Computed properties of LaAg4Al2 (I4/mmm)

The starting structure is a calculated one from the Alexandria database (agm005943464).

Our DFT code relaxed the cell in r2SCAN, with our DFT code's soft PAW datasets, plane waves to 500 eV, Gaussian smearing of 0.1 eV. A copy was also relaxed with PBEsol (our DFT code) and the machine-learned potential MACE-MPA-0.

Computing times, on virtual CPUs of a shared AMD EPYC server
Method | k-points | One run
r2SCAN (our DFT code) | 8×8×8 | 52 s on 1 CPU
r2SCAN (VASP) | 8×8×8 | not given
PBEsol (our DFT code) | 8×8×8 | 36 s on 1 CPU
MS-B86bl (VASP) | 8×8×8 | not given
r2SCAN+SOC (our DFT code) | 8×8×8 | 53 s on 2 CPUs
HSE06 (our DFT code) | 8×8×8 | 43 s on 8 CPUs
MACE-MPA-0 | n/a | under 1 s on 1 CPU
One run is the wall time to compute the 7-atom cell from scratch, at fixed geometry with those k-points, plus any analysis of its bands, orbitals and charges, which differs between methods.

The density of states is a broadened average over interpolated bands, and can be 20% or more from the value at the Fermi level itself.

Tetragonal, I4/mmm (No. 139), with a = 7.028 Å, c = 5.464 Å
Al 4d (0, 1/2, 1/4)
Ag 8h (0.304, 0.304, 0)
La 2a (0, 0, 0)

Property | r2SCAN | PBEsol | MACE-MPA-0
Formation energy (eV/atom) | −0.266 | −0.291 | −0.261
Volume per atom (Å³) | 19.28 | 18.75 | 19.69
Bulk modulus (GPa) | n/a | 99 | 79
Density of states at E_F (states/eV per atom) | 0.39 | 0.40 | n/a
Shear modulus (GPa) | n/a | 36 | 24
Debye temperature from elasticity (K) | n/a | 269 | 223
Highest phonon at Γ (cm⁻¹) | n/a | 355 | 316

It has no band gap in r2SCAN. It has none in HSE06 either.

At 0 K, PBEsol finds no imaginary vibration at the zone centre.